Relaxed structures from a DFT study of interstitial Cl in CeO2 (Fm-3m)

They can include metastable forms and reference structures, such as a clean host or a free molecule. Learned potentials proposed many of the starting structures, and made any amorphous part.

A periodic cell (Ce39ClO78, charge +3), relaxed in r2SCAN:
118
Lattice="-8.1565 5.4377 8.1565 -8.1565 -8.1565 5.4377 8.1565 5.4377 8.1565" pbc="T T T"
O -1.388 -1.4 1.335
Ce -2.785 -0.062 2.78
O -1.375 1.406 4.039
O 1.374 1.405 4.036
O -4.04 -4.056 4.055
O -4.073 -1.365 4.078
O -1.362 -1.34 4.068
O -4.087 1.327 4.084
Ce -5.282 -5.351 5.363
Ce -5.45 -0.033 5.445
Ce 0 0.016 5.433
Ce -2.681 -2.709 5.451
Ce -2.741 2.715 5.464
Ce 2.74 2.714 5.463
O -6.768 3.934 6.718
O -6.943 -6.66 6.758
O -4.038 -4.076 6.77
O -6.796 -1.379 6.798
O -4.067 -1.366 6.796
O -1.347 -1.36 6.79
O -6.789 1.299 6.784
O -4.068 1.345 6.802
O -1.358 1.356 6.773
O 1.357 1.356 6.772
O -4.08 4.076 6.808
O -1.368 4.083 6.836
O 1.366 4.082 6.835
O 4.078 4.075 6.809
O -6.768 -4.051 6.868
Ce -8.156 -0.016 8.149
Ce -2.703 -0.022 8.15
Ce -0.001 2.717 8.144
Ce -5.426 -2.699 8.152
Ce -5.374 2.636 8.16
Ce -2.721 5.425 8.164
Ce 2.72 5.425 8.164
Ce -8.158 -5.229 8.422
O -4.078 -4.098 9.511
O -4.072 -1.379 9.512
O -1.359 -1.382 9.521
O -9.519 -1.345 9.524
O -6.795 -1.345 9.523
O -4.06 1.333 9.506
O -1.348 1.336 9.507
O 1.346 1.334 9.506
O -9.52 1.354 9.515
O -6.794 1.355 9.516
O -6.772 4.038 9.492
O -4.064 4.06 9.54
O -1.358 4.059 9.523
O 1.355 4.059 9.523
O 4.061 4.059 9.54
O -9.527 -4.017 9.611
O -6.788 -4.017 9.611
Ce -2.745 -2.731 10.849
Ce -0.002 -0.007 10.819
Ce -10.849 -0.008 10.855
Ce -5.464 -0.008 10.855
Ce -8.158 2.672 10.906
Ce -2.694 2.709 10.867
Ce 2.692 2.709 10.867
Ce -5.373 5.377 10.937
Ce -0.001 5.392 10.859
Ce -8.158 -2.656 10.955
O -1.423 -1.394 12.246
O -12.194 -1.341 12.222
O -4.121 -1.341 12.223
O -1.381 1.332 12.238
O 1.38 1.336 12.238
O -9.501 1.368 12.237
O -6.812 1.368 12.237
O -4.116 1.381 12.214
O -1.358 4.043 12.24
O 1.357 4.044 12.239
O -6.794 4.098 12.226
O -4.086 4.073 12.233
O -4.071 6.765 12.241
O -1.36 6.752 12.209
O 1.359 6.753 12.209
O -9.51 -1.348 12.254
O -6.805 -1.348 12.255
Ce -2.873 0.082 13.521
Ce 0 8.036 13.49
Ce -8.157 -0.001 13.616
Ce -5.476 2.73 13.608
Ce 0 2.701 13.619
Ce -2.709 5.405 13.6
Cl 0.003 -0.854 13.901
O -1.211 -1.224 14.916
O -4.119 1.361 14.926
O -6.81 4.077 14.948
O -1.369 6.736 14.941
O -1.391 9.368 14.874
O -12.337 -1.367 14.955
O -9.545 -1.376 14.955
O -6.768 -1.375 14.954
O -3.975 -1.369 14.957
O -9.509 1.349 14.953
O -6.805 1.35 14.953
O -1.389 1.385 15.026
O -4.091 4.071 14.952
O -1.362 4.058 14.953
O -4.091 6.782 14.957
Ce -0.003 10.334 16.165
Ce -10.879 -0.014 16.313
Ce -5.435 -0.014 16.312
Ce -8.157 2.689 16.314
Ce -2.733 2.738 16.308
Ce -5.455 5.413 16.305
Ce -2.784 8.074 16.317
O -9.523 1.325 17.647
O -6.791 1.325 17.645
O -4.08 1.341 17.669
O -6.801 4.055 17.681
O -4.086 4.059 17.667
O -4.098 6.77 17.663
Ce -5.414 2.706 19.004
O -6.735 4.051 20.405

A periodic cell (Ce39ClO78, charge +5), relaxed in r2SCAN:
118
Lattice="-8.1565 5.4377 8.1565 -8.1565 -8.1565 5.4377 8.1565 5.4377 8.1565" pbc="T T T"
Ce -2.704 -0.002 2.722
O -4.076 -4.036 4.036
O -4.068 -1.355 4.06
O -1.367 -1.372 4.084
O -4.072 1.345 4.063
O -1.37 1.367 4.081
O 1.321 1.416 4.161
Ce -5.435 -5.264 5.277
Ce -2.713 -2.72 5.444
Ce -5.434 -0.067 5.384
Ce -2.728 2.706 5.413
Ce -0.088 0.005 5.534
Ce 2.722 2.822 5.535
O -6.573 -7.026 6.708
O -6.812 -4.2 6.764
O -4.057 -4.201 6.764
O -6.793 -1.439 6.794
O -4.076 -1.438 6.793
O -1.374 -1.349 6.81
O -6.787 1.277 6.761
O -4.082 1.277 6.761
O -1.38 1.362 6.827
O 1.349 1.378 6.815
O -6.829 4.022 6.8
O -4.038 4.023 6.798
O -1.301 4.082 6.755
O 1.379 4.111 6.804
O 4.067 4.112 6.804
Ce -5.434 2.519 8.003
Ce -5.433 -2.728 8.14
Ce -8.224 -5.366 8.207
Ce -8.153 -0.017 8.172
Ce -2.716 -0.018 8.174
Ce 0.016 2.706 8.165
Cl -5.431 5.424 8.941
O -6.571 4.287 9.428
O -4.294 4.289 9.426
O -9.505 -4.083 9.503
O -6.796 -4.04 9.503
O -4.071 -4.041 9.503
O -9.506 -1.361 9.505
O -1.359 -1.361 9.505
O -6.777 -1.31 9.508
O -4.089 -1.309 9.51
O 1.362 1.365 9.502
O -6.812 1.468 9.498
O -4.056 1.468 9.498
O -9.411 4.059 9.493
O -1.457 4.058 9.492
O 1.332 4.092 9.508
O 4.113 4.092 9.508
O -1.349 1.35 9.552
O -9.518 1.351 9.551
Ce -8.106 -2.684 10.847
Ce -2.761 -2.683 10.846
Ce -10.879 -0.002 10.84
Ce 0.012 -0.003 10.842
Ce 2.722 2.76 10.822
Ce -5.435 0.029 10.891
Ce -8.222 2.655 10.938
Ce -2.645 2.655 10.939
Ce -0.008 5.437 10.877
Ce -5.437 5.453 11.552
O -9.459 -1.354 12.201
O -1.407 -1.356 12.202
O -12.194 -1.337 12.232
O -6.776 -1.33 12.232
O -4.092 -1.33 12.231
O -9.511 1.36 12.248
O -6.805 1.364 12.249
O -4.064 1.364 12.25
O -1.357 1.359 12.248
O 1.365 1.403 12.194
O -1.345 4.067 12.241
O 1.355 4.084 12.215
O -1.343 6.803 12.237
O 1.359 6.782 12.221
O -6.835 4.052 12.322
O -4.036 4.052 12.319
O -4.035 6.853 12.316
Ce -10.682 -2.725 13.438
Ce -0.181 -2.725 13.44
Ce -5.434 -2.68 13.599
Ce -8.141 0.007 13.611
Ce -2.727 0.006 13.61
Ce 0.001 2.716 13.599
Ce 0.016 8.144 13.57
Ce -5.435 2.637 13.699
Ce -2.625 5.442 13.69
O -12.451 -1.591 14.862
O -9.615 -1.342 14.929
O -1.256 -1.344 14.928
O -1.408 9.521 14.912
O -6.825 -1.359 14.957
O -4.043 -1.359 14.958
O -6.788 1.346 14.977
O -4.081 1.345 14.975
O -9.5 1.372 14.978
O -1.369 1.371 14.98
O -6.803 4.078 14.98
O -4.068 4.079 14.98
O -1.338 4.088 14.964
O -4.063 6.815 14.969
O -1.333 6.8 14.983
Ce -5.435 -0.024 16.341
Ce -8.138 2.727 16.332
Ce -2.73 2.728 16.331
Ce -5.436 5.443 16.316
Ce -2.727 8.144 16.321
Ce -10.799 0.072 16.363
O -9.518 1.355 17.661
O -6.789 1.355 17.689
O -4.078 1.355 17.688
O -6.788 4.071 17.687
O -4.08 4.072 17.686
O -4.075 6.803 17.659
Ce -5.432 2.711 19.02
O -6.828 4.1 20.388

A periodic cell (Ce39ClO78, atomic moments summing to 0.9 μB), relaxed in r2SCAN:
118
Lattice="-8.1565 5.4377 8.1565 -8.1565 -8.1565 5.4377 8.1565 5.4377 8.1565" pbc="T T T"
O -1.358 -1.369 1.359
Ce -2.701 -0.019 2.707
O -3.943 1.248 3.972
O -4.078 -4.102 4.077
O -4.088 -1.41 4.104
O -1.355 -1.374 4.082
O -1.299 1.355 4.08
O 1.389 1.355 4.073
Ce -5.436 -5.438 5.438
Ce -2.712 -2.741 5.439
Ce 0.022 -0.009 5.436
Cl -5.437 2.719 5.438
Ce -2.629 2.687 5.406
Ce 2.719 2.719 5.438
Ce -5.407 -0.089 5.471
O -6.786 -6.804 6.794
O -6.79 -4.096 6.796
O -4.074 -4.108 6.798
O -6.772 -1.404 6.792
O -4.078 -1.423 6.798
O -1.358 -1.359 6.79
O -1.315 1.371 6.775
O 1.369 1.365 6.796
O -4.059 4.093 6.813
O -1.369 4.069 6.786
O 1.346 4.081 6.8
O 4.049 4.083 6.802
O -3.973 1.219 6.901
O -6.908 1.253 6.93
O -6.933 4.19 6.903
Ce -8.135 -5.438 8.149
Ce -5.437 -2.739 8.168
Ce -8.17 -0.012 8.178
Ce -2.707 -0.017 8.173
Ce -5.47 2.69 8.242
Ce 0.005 2.721 8.154
O -9.469 -4.105 9.523
O -6.786 -4.084 9.521
O -4.088 -4.083 9.516
O -9.527 -1.37 9.53
O -6.804 -1.371 9.526
O -4.088 -1.363 9.52
O -1.36 -1.36 9.523
O -9.529 1.355 9.524
O -1.362 1.373 9.515
O 1.355 1.389 9.515
O -4.085 4.066 9.505
O -1.359 4.09 9.514
O 1.349 4.093 9.522
O 4.067 4.086 9.519
O -6.8 1.358 9.568
O -4.102 1.37 9.551
O -6.786 4.053 9.557
Ce -8.152 -2.723 10.876
Ce -2.74 -2.709 10.876
Ce -10.879 0.003 10.875
Ce -5.439 -0.007 10.888
Ce -0.007 0.022 10.873
Ce -8.164 2.714 10.893
Ce -2.722 2.718 10.876
Ce 2.717 2.719 10.874
Ce -5.436 5.436 10.875
Ce -0.005 5.432 10.873
O -12.245 -1.375 12.222
O -9.52 -1.366 12.244
O -6.804 -1.362 12.246
O -4.083 -1.359 12.226
O -1.364 -1.344 12.23
O -9.518 1.346 12.24
O -6.8 1.357 12.242
O -4.075 1.362 12.227
O -1.358 1.373 12.229
O 1.359 1.384 12.236
O -6.792 4.079 12.243
O -4.072 4.081 12.223
O -1.355 4.085 12.225
O 1.371 4.093 12.247
O -4.065 6.794 12.231
O -1.35 6.807 12.245
O 1.34 6.783 12.219
Ce -10.87 -2.713 13.597
Ce -5.439 -2.716 13.594
Ce -0.017 -2.699 13.606
Ce -8.154 0.001 13.593
Ce -2.711 0.005 13.576
Ce -5.436 2.726 13.581
Ce 0.004 2.716 13.594
Ce -2.723 5.442 13.593
Ce -0.089 8.189 13.626
O -12.224 -1.374 14.947
O -4.089 -1.334 14.912
O -6.773 1.349 14.918
O -4.075 1.362 14.901
O -1.346 1.364 14.945
O -6.787 4.082 14.949
O -4.071 4.09 14.943
O -1.347 4.089 14.94
O -4.089 6.803 14.948
O -1.406 6.824 14.946
O -9.516 -1.371 14.954
O -6.79 -1.346 14.964
O -1.36 -1.349 14.954
O -9.513 1.346 14.954
O -1.42 9.521 14.952
Ce -5.405 0.029 16.227
Ce -10.88 -0.001 16.315
Ce -8.168 2.736 16.296
Ce -2.705 2.731 16.291
Ce -5.438 5.458 16.301
Ce -2.741 8.157 16.32
O -3.968 1.466 17.539
O -6.902 1.5 17.568
O -9.56 1.349 17.695
O -6.797 4.142 17.672
O -4.102 4.124 17.677
O -4.085 6.815 17.673
Ce -5.468 2.808 18.997
O -6.787 4.128 20.365

A periodic cell (Ce39ClO78, charge +2, atomic moments summing to 0.9 μB), relaxed in r2SCAN:
118
Lattice="-8.1565 5.4377 8.1565 -8.1565 -8.1565 5.4377 8.1565 5.4377 8.1565" pbc="T T T"
O -1.37 -1.257 1.352
Ce -2.787 -0.059 2.783
O -1.366 1.381 3.989
O -4.121 -4.084 4.09
O -4.094 -1.373 4.085
O -1.388 -1.352 4.078
O -4.091 1.328 4.09
O 1.36 1.41 4.132
Ce -0.016 0.008 5.447
Ce -5.326 -5.45 5.451
Ce -2.716 -2.725 5.456
Ce -5.455 -0.02 5.458
Ce -2.73 2.718 5.453
Ce 2.743 2.723 5.498
O -4.043 -4.104 6.792
O -4.084 -1.368 6.801
O -1.367 -1.36 6.776
O -6.824 -1.342 6.805
O -6.797 1.326 6.8
O -4.077 1.348 6.795
O -1.362 1.363 6.758
O 1.354 1.36 6.839
O -6.774 3.977 6.763
O -4.062 4.067 6.797
O -1.357 4.079 6.841
O 4.089 4.092 6.836
O -6.73 -6.846 6.864
O 1.37 4.085 6.86
O -6.725 -3.995 6.955
Ce -2.721 -0.01 8.144
Ce -5.422 -2.696 8.183
Ce -8.172 0.013 8.165
Ce -5.41 2.677 8.154
Ce -0.002 2.716 8.17
Ce -2.705 5.426 8.167
Ce 2.708 5.429 8.181
Ce -8.089 -5.307 8.386
O -4.073 -4.092 9.532
O -4.087 -1.353 9.521
O -1.365 -1.373 9.462
O -9.532 -1.326 9.54
O -6.815 -1.34 9.531
O -1.357 1.334 9.497
O -9.531 1.413 9.526
O -6.814 1.366 9.519
O -4.079 1.352 9.504
O -6.794 4.052 9.475
O -4.076 4.071 9.529
O -1.36 4.061 9.539
O -9.486 -4.052 9.602
O -6.778 -4.04 9.635
O 1.342 1.334 9.581
O 1.354 4.058 9.55
O 4.053 4.062 9.562
Ce -0.032 -0.065 10.816
Ce -8.163 -2.674 10.944
Ce -2.735 -2.736 10.853
Ce -10.877 0.007 10.88
Ce -5.493 0.009 10.852
Ce -8.175 2.726 10.883
Ce -2.727 2.726 10.856
Ce 2.689 2.692 10.894
Ce -5.404 5.417 10.912
Ce -0.005 5.413 10.883
O -1.464 -1.472 12.104
O -4.158 -1.314 12.243
O -9.546 1.368 12.24
O -6.848 1.386 12.234
O -4.162 1.401 12.206
O -1.468 1.369 12.203
O -6.822 4.114 12.215
O -4.101 4.095 12.231
O -1.364 6.77 12.236
O 1.353 6.75 12.233
O -12.199 -1.349 12.26
O -9.52 -1.348 12.256
O -6.823 -1.347 12.258
O 1.341 4.006 12.261
O -1.37 4.066 12.263
O -4.084 6.79 12.258
O 1.265 1.224 12.366
Ce -2.937 0.089 13.507
Ce -8.165 0.006 13.609
Ce -5.498 2.748 13.601
Ce -2.729 5.442 13.613
Ce -0.003 8.095 13.563
Ce -0.036 2.771 13.654
Cl -0.133 -0.237 13.832
O -1.17 -1.155 14.755
O -4.159 1.36 14.91
O -6.82 4.087 14.931
O -1.328 9.441 14.946
O -12.217 -1.373 14.97
O -9.494 -1.372 14.968
O -6.755 -1.372 14.967
O -3.974 -1.362 14.959
O -9.517 1.354 14.958
O -6.824 1.357 14.956
O -4.106 4.086 14.957
O -1.372 4.121 14.966
O -4.082 6.808 14.982
O -1.376 6.789 14.962
O -1.468 1.492 15.068
Ce 0.067 10.656 16.19
Ce -10.862 -0.011 16.33
Ce -5.447 -0.01 16.321
Ce -8.163 2.7 16.304
Ce -2.741 2.752 16.328
Ce -5.451 5.432 16.323
Ce -2.734 8.152 16.331
O -6.817 4.066 17.635
O -9.511 1.334 17.669
O -6.787 1.324 17.654
O -4.062 1.334 17.656
O -4.093 4.081 17.684
O -4.098 6.797 17.688
Ce -5.419 2.691 19.009
O -6.723 3.924 20.299

A periodic cell (Ce39ClO78, charge +4, atomic moments summing to 0.9 μB), relaxed in r2SCAN:
118
Lattice="-8.1565 5.4377 8.1565 -8.1565 -8.1565 5.4377 8.1565 5.4377 8.1565" pbc="T T T"
O -1.391 -1.419 1.38
Ce -2.78 -0.057 2.798
O -1.373 1.395 4.026
O 1.379 1.395 4.023
O -4.031 -4.051 4.087
O -4.066 -1.359 4.092
O -1.359 -1.348 4.104
O -4.083 1.328 4.102
Ce -5.271 -5.321 5.416
Ce -2.675 -2.704 5.478
Ce -5.445 -0.034 5.462
Ce 0.001 0.011 5.451
Ce -2.728 2.708 5.469
Ce 2.734 2.709 5.469
O -6.968 -6.676 6.705
O -6.757 3.937 6.748
O -4.03 -4.066 6.804
O -6.794 -1.384 6.815
O -4.065 -1.362 6.814
O -1.342 -1.362 6.835
O -6.787 1.302 6.804
O -4.061 1.343 6.823
O -1.356 1.354 6.771
O 1.358 1.354 6.77
O -4.072 4.071 6.815
O -1.364 4.084 6.84
O 1.371 4.083 6.838
O 4.08 4.072 6.814
O -6.763 -4.068 6.864
Ce 0.003 2.734 8.142
Ce -8.157 4.815 8.076
Ce -5.429 -2.697 8.173
Ce -8.155 -0.017 8.171
Ce -2.703 -0.025 8.164
Ce -5.356 2.623 8.179
Ce -2.722 5.426 8.178
Ce 2.726 5.425 8.176
Ce -8.155 -5.254 8.399
O -4.071 -4.097 9.536
O -4.071 -1.392 9.528
O -9.516 -1.348 9.542
O -6.791 -1.347 9.542
O -9.521 1.348 9.541
O -6.784 1.35 9.539
O -4.052 1.325 9.53
O -1.344 1.353 9.5
O 1.351 1.354 9.498
O -6.765 4.021 9.537
O -4.064 4.062 9.55
O -1.359 4.068 9.531
O 1.361 4.068 9.531
O 4.065 4.06 9.548
O -9.518 -4.029 9.606
O -6.79 -4.029 9.606
O -1.362 -1.37 9.59
Ce -2.759 -2.76 10.848
Ce 0.003 0.059 10.79
Ce -10.852 -0.014 10.879
Ce -5.453 -0.013 10.879
Ce -2.699 2.723 10.883
Ce 2.702 2.723 10.884
Ce 0.003 5.392 10.87
Ce -8.153 -2.664 10.958
Ce -8.153 2.647 10.955
Ce -5.372 5.38 10.956
O -12.253 -1.341 12.235
O -4.053 -1.343 12.232
O -1.383 1.343 12.232
O 1.391 1.345 12.233
O -4.117 1.386 12.245
O -4.084 4.078 12.248
O -1.355 6.754 12.229
O 1.361 6.757 12.228
O -9.522 -1.354 12.27
O -6.784 -1.354 12.27
O -9.497 1.358 12.268
O -6.809 1.358 12.266
O -1.355 4.047 12.253
O 1.36 4.05 12.253
O -6.791 4.091 12.263
O -4.068 6.764 12.26
O -1.32 -1.357 12.355
Ce 0.004 8.027 13.509
Ce -8.152 -0.007 13.641
Ce -2.875 0.112 13.572
Ce -5.474 2.732 13.635
Ce 0.004 2.713 13.623
Ce -2.706 5.403 13.619
Cl 0.008 -0.87 13.779
O -1.177 -1.24 14.863
O -1.394 9.372 14.902
O -12.33 -1.356 14.979
O -9.541 -1.375 14.972
O -6.762 -1.375 14.97
O -3.974 -1.358 14.978
O -9.5 1.35 14.982
O -6.805 1.351 14.984
O -4.117 1.37 14.96
O -1.386 1.369 15.021
O -6.808 4.075 14.992
O -4.085 4.074 14.972
O -1.355 4.051 14.969
O -1.368 6.738 14.963
O -4.093 6.779 14.978
Ce -10.87 -0.019 16.331
Ce -5.437 -0.018 16.332
Ce -8.152 2.689 16.343
Ce -2.722 2.74 16.33
Ce -5.448 5.412 16.321
Ce -2.796 8.057 16.334
O -9.522 1.33 17.675
O -6.784 1.331 17.676
O -4.08 1.341 17.694
O -4.08 4.044 17.685
O -4.098 6.762 17.687
O -6.787 4.067 17.75
Ce -5.389 2.676 19.007
O -6.829 4.087 20.515

A periodic cell (Ce39ClO78, charge +3), relaxed in r2SCAN:
118
Lattice="-8.1565 5.4377 8.1565 -8.1565 -8.1565 5.4377 8.1565 5.4377 8.1565" pbc="T T T"
O -1.355 -1.383 1.356
Ce -2.704 -0.035 2.727
O -4.065 -4.102 4.073
O -4.08 -1.38 4.077
O -1.353 -1.401 4.068
O -4.114 1.321 4.078
O -1.381 1.294 4.073
O 1.351 1.358 4.075
Ce -5.443 -5.459 5.425
Ce -2.721 -2.716 5.418
Ce -5.461 -0.03 5.43
Ce -0.009 -0.015 5.433
Ce -2.833 2.605 5.431
Ce 2.726 2.684 5.447
O -6.848 1.363 6.727
O -6.805 -6.81 6.785
O -6.779 -4.096 6.796
O -4.091 -4.084 6.802
O -4.085 -1.403 6.784
O -1.365 -1.374 6.793
O -4.128 1.311 6.795
O -1.383 1.303 6.801
O 1.351 1.355 6.806
O -1.453 3.933 6.824
O -6.826 4.076 6.785
O -4.119 4.058 6.783
O 1.317 4.053 6.829
O 4.05 4.097 6.813
O -6.804 -1.368 6.905
Ce -8.238 0.093 7.988
Ce -8.155 -5.515 8.102
Ce -5.385 -2.785 8.095
Ce -2.694 -0.022 8.128
Ce -5.457 2.751 8.136
Ce 0.012 2.646 8.219
Ce -2.75 5.448 8.175
Ce 2.777 5.379 8.222
O -9.518 -1.402 9.438
O -9.608 -4.225 9.49
O -6.842 -4.106 9.504
O -4.11 -4.059 9.516
O -1.383 -1.351 9.524
O -4.121 -1.309 9.504
O -9.497 1.338 9.483
O 1.379 1.35 9.533
O -6.72 1.406 9.474
O -3.975 1.436 9.501
O -1.316 1.363 9.531
O -6.795 4.088 9.507
O -4.062 4.114 9.507
O -1.324 4.108 9.508
O 1.396 4.071 9.549
O 4.082 4.066 9.511
O -6.831 -1.207 9.651
Ce -8.338 -3.224 10.88
Ce -2.735 -2.705 10.883
Cl -7.806 -0.811 10.864
Ce -10.922 -0.006 10.865
Ce 0.005 -0.006 10.898
Ce -5.156 0.23 10.87
Ce -8.125 2.717 10.866
Ce 2.723 2.699 10.9
Ce -2.638 2.796 10.876
Ce -5.442 5.436 10.867
Ce 0.011 5.45 10.871
O -6.833 -1.215 12.076
O -12.234 -1.372 12.224
O -1.388 -1.355 12.237
O -4.122 -1.304 12.249
O -9.496 1.333 12.245
O -3.976 1.436 12.24
O 1.377 1.353 12.247
O -6.795 4.09 12.228
O -4.07 4.111 12.224
O -1.339 4.099 12.214
O -4.095 6.818 12.24
O -1.372 6.806 12.226
O 1.349 6.798 12.166
O -9.514 -1.401 12.293
O -6.715 1.407 12.251
O -1.317 1.37 12.252
O 1.36 4.07 12.281
Ce -0.02 8.189 13.549
Ce -2.696 -0.003 13.619
Ce 0.003 2.702 13.601
Ce -5.448 2.753 13.603
Ce -2.744 5.446 13.563
Ce -8.233 0.098 13.741
O -6.795 -1.355 14.827
O -1.359 -1.376 14.947
O -4.088 1.35 14.944
O -1.376 4.107 14.899
O -1.397 6.828 14.917
O -1.391 9.53 14.946
O -12.239 -1.352 14.951
O -4.073 -1.393 14.963
O -9.525 -1.319 14.991
O -9.545 1.381 14.982
O -6.832 1.376 14.982
O -1.354 1.357 14.96
O -6.8 4.084 14.958
O -4.086 4.078 14.951
O -4.095 6.805 14.952
Ce -10.894 -0.002 16.337
Ce -5.443 0.002 16.297
Ce -2.75 2.718 16.284
Ce -8.164 2.751 16.341
Ce -5.441 5.432 16.315
Ce -2.722 8.16 16.315
Ce -0.011 10.856 16.295
O -4.117 1.333 17.656
O -9.546 1.379 17.682
O -6.818 1.361 17.667
O -6.806 4.08 17.675
O -4.077 4.067 17.667
O -4.065 6.786 17.681
Ce -5.452 2.705 19.02
O -6.805 4.068 20.389

A periodic cell (Ce20ClO40, charge +3), relaxed in r2SCAN:
61
Lattice="-2.7188 5.4377 8.1565 8.1565 5.4377 2.7188 -8.1565 5.4377 -2.7188" pbc="T T T"
O -4.105 4.066 -1.356
O -6.798 6.822 -1.396
Ce -2.785 8.108 -0.58
Ce -2.716 2.729 -0.003
Ce -5.442 5.437 -0.005
O 1.359 4.103 1.325
O -6.8 6.802 1.345
O -4.088 6.78 1.344
O -4.051 4.075 1.374
O -1.342 4.138 1.359
O 1.353 6.794 1.406
O 4.069 6.803 1.369
O -3.964 9.526 1.437
O 1.298 9.543 1.393
O -1.373 6.944 1.468
O -1.436 9.436 1.492
Cl -2.565 8.278 1.817
Ce 0.046 2.743 2.689
Ce 2.728 5.467 2.693
Ce -5.527 8.135 2.732
Ce -2.737 5.346 2.771
Ce -2.734 11.075 2.841
Ce 0.183 8.154 2.878
O 1.428 4.089 4.048
O -1.324 4.087 4.082
O -4.092 6.809 4.058
O -1.311 6.803 4.115
O 1.429 6.795 4.09
O 4.103 6.801 4.104
O 6.818 6.772 4.092
O -6.821 9.49 4.063
O -4.097 9.546 4.083
O 1.42 9.53 4.108
O -9.513 9.555 4.1
O -1.318 9.573 4.114
O -4.069 12.287 4.111
O -1.342 12.303 4.108
Ce 0.018 5.451 5.43
Ce -2.725 8.178 5.403
Ce -5.455 10.784 5.375
Ce 0.004 10.891 5.446
Ce -2.638 13.635 5.448
Ce 2.745 8.177 5.476
O 1.353 6.793 6.75
O -6.856 12.183 6.657
O -4.062 12.189 6.736
O -4.073 6.811 6.79
O -1.382 6.813 6.784
O -4.084 9.507 6.796
O -1.389 9.54 6.788
O 1.359 9.534 6.776
O 4.104 9.534 6.814
O -1.365 12.251 6.833
O 1.343 12.255 6.8
Ce -2.678 5.514 8.107
Ce -0.066 8.172 8.057
Ce -2.694 10.848 8.127
Ce 2.718 10.956 8.111
Ce -0.031 13.606 8.185
O 1.312 9.544 9.42
O 4.09 9.544 9.476

A periodic cell (Ce20ClO40, charge +3), relaxed in r2SCAN:
61
Lattice="-2.7188 5.4377 8.1565 8.1565 5.4377 2.7188 -8.1565 5.4377 -2.7188" pbc="T T T"
O -6.934 6.844 -1.313
Ce -2.76 2.781 -0.004
Ce -5.522 5.437 0.006
Ce -2.757 8.09 -0.005
Ce -0.361 10.876 0.183
O -4.105 4.101 1.326
O -1.363 4.083 1.342
O 1.402 4.109 1.312
O -4.103 6.77 1.328
O -1.362 6.786 1.343
O 1.401 6.755 1.311
O -6.839 6.787 1.376
O -4.112 9.494 1.354
O -1.492 9.5 1.396
O 1.227 9.458 1.402
Ce -0.023 2.698 2.693
Ce -2.719 5.434 2.694
Ce 2.798 5.435 2.683
Ce -5.457 8.128 2.694
Ce -0.023 8.172 2.692
Ce -2.825 10.872 2.759
O 1.397 4.069 3.955
O 1.396 6.805 3.954
O -6.775 9.444 3.964
O -1.331 4.07 4.099
O -4.054 6.805 4.062
O -1.332 6.8 4.097
O 4.043 6.811 4.074
O 6.66 6.81 4.115
O -4.111 9.508 4.09
O -1.417 9.52 4.078
O 1.317 9.523 4.092
O -4.111 12.235 4.089
O -1.416 12.224 4.077
O -9.428 9.667 4.174
Cl -8.701 10.875 4.901
Ce 0.186 5.437 5.09
Ce -2.785 8.224 5.373
Ce 2.702 8.18 5.413
Ce -5.487 10.873 5.401
Ce -0.03 10.873 5.41
Ce -2.788 13.521 5.372
O 1.385 6.865 6.683
O -6.89 9.51 6.737
O -6.892 12.237 6.738
O -4.028 6.816 6.815
O -1.379 9.446 6.778
O -4.13 9.53 6.766
O 4.103 9.505 6.782
O 1.371 9.559 6.818
O -4.131 12.213 6.767
O 1.37 12.188 6.82
O -1.382 12.301 6.777
O -1.27 6.647 6.897
Ce -2.742 10.871 8.142
Ce 2.79 10.873 8.127
Ce 0.078 8.348 8.206
Ce 0.072 13.4 8.206
O 1.431 9.531 9.515
O 4.129 9.495 9.535
O 1.428 12.219 9.513

A periodic cell (Ce20ClO40, charge +5), relaxed in HSE06:
61
Lattice="-2.7188 5.4377 8.1565 8.1565 5.4377 2.7188 -8.1565 5.4377 -2.7188" pbc="T T T"
O -6.575 6.578 -1.474
Ce -0.11 5.46 0.044
Ce -2.677 2.67 0.083
Ce -2.677 8.249 0.083
Ce -5.461 5.461 0.659
O 1.583 9.778 1.245
O 1.303 4.054 1.345
O 1.302 6.866 1.346
O -1.273 9.511 1.324
O -4.072 4.065 1.446
O -1.392 4.103 1.415
O -1.393 6.815 1.414
O -6.851 6.86 1.422
O -4.073 6.856 1.447
O -4.029 9.555 1.354
Ce 2.714 5.459 2.729
Ce -2.662 10.897 2.692
Ce -0.065 2.841 2.807
Ce -2.691 5.459 2.828
Ce -0.065 8.078 2.806
Ce -5.444 8.273 2.779
O 6.883 6.846 4.042
O -1.351 4.108 4.104
O 1.365 4.122 4.086
O -4.106 6.828 4.117
O -1.35 6.81 4.104
O 1.365 6.796 4.088
O 4.127 6.802 4.073
O -9.571 9.501 4.062
O -6.76 9.517 4.079
O -1.376 9.519 4.06
O 1.306 9.496 4.14
O -4.038 9.557 4.066
O -4.039 12.237 4.065
O -1.377 12.275 4.06
Ce -5.25 10.897 5.335
Ce -2.758 8.155 5.44
Ce -0.149 10.897 5.431
Ce -2.757 13.64 5.44
Ce 0.015 5.458 5.483
Ce 2.712 8.085 5.498
Cl -8.169 10.895 6.2
O -7.058 9.776 6.683
O -7.058 12.015 6.687
O -4.146 6.806 6.796
O 1.395 6.84 6.799
O -1.415 6.853 6.78
O -4.213 9.518 6.817
O 4.05 9.529 6.835
O -1.456 9.574 6.781
O 1.288 9.568 6.781
O -1.457 12.218 6.781
O 1.289 12.227 6.781
O -4.213 12.278 6.817
Ce -0.042 8.393 8.03
Ce -0.043 13.399 8.028
Ce 2.674 10.897 8.121
O 1.32 9.478 9.502
O 4.011 9.551 9.514
O 1.319 12.314 9.501
Ce 5.267 10.897 10.707
